Hf2VB6 (R-3m)

This crystal was built from HfB2 (P6/mmm) by replacing 33.3% of the Hf by V in an ordered pattern.

Method
Structure relaxed by PBEsol in the program VASP. Relaxed separately: the machine-learned potential PET-OMAD-S.

Computing times, on virtual CPUs of a shared server
Method | k-points | One run
PBEsol (VASP) | 7×7×7 | 64 s on 1 CPU
TPSS (VASP) | 7×7×7 | 3.8 min on 1 CPU
PET-OMAD-S | n/a | under 1 s on 1 CPU
One run is the wall time to compute the 9-atom cell from scratch, at fixed geometry with those k-points, plus any analysis of its bands, orbitals and charges, which differs between methods.

The thermal expansion is from quasi-harmonic theory to first order, for the perfect crystal. Against 85 measured crystals, PBEsol's mean coefficient was typically 8% off in insulators and 12% in metals, mostly too low, and one time in ten a quarter off or more. The phonons were computed in supercells, with k-meshes of their own and a smearing of 0.3 eV. The learned potential's expansion is only a rough guide: typically 10% off PBEsol's, and at times a third or more. A metal's electrons add a small part, which the learned potential leaves out. The heat capacity is that of harmonic phonons and any free electrons at the static lattice, with the work of expansion. Against 97 measured crystals, PBEsol's heat capacity was typically 1.5% off, and one time in ten 5% or more.

Structure
The crystal is trigonal (R-3m). Its primitive cell in extended XYZ format, in Å:
9
Lattice="1.5379 2.6637 -3.3427 1.5379 -2.6637 -3.3427 -3.0757 0 -3.3427" pbc="T T T"
B -1.548 -0.894 -5.014
B 1.548 -0.894 -5.014
B 0 1.788 -5.014
B 0 -1.788 -5.014
B -1.548 0.894 -5.014
B 1.548 0.894 -5.014
V 0 0 0
Hf 0 0 -3.349
Hf 0 0 -6.679

Properties
Property | PBEsol | PET-OMAD-S
Formation energy (eV/atom) | −0.926 | −0.915
Volume per atom (Å³) | 9.13 | 9.11
Mean linear thermal expansion coefficient at 300 K (10⁻⁶/K) | 5.23 | 6.74
Heat capacity at constant pressure at 300 K (J/(K·mol of atoms)) | 16.1 | 16.3

It has no band gap in PBEsol, and the states at the Fermi level are mainly V d and Hf d.

Stability
At 0 K, PBEsol finds no imaginary vibration at the zone centre. Its PBEsol energy of mixing from HfB2 and VB2 in the P6/mmm structure is +70 meV/atom.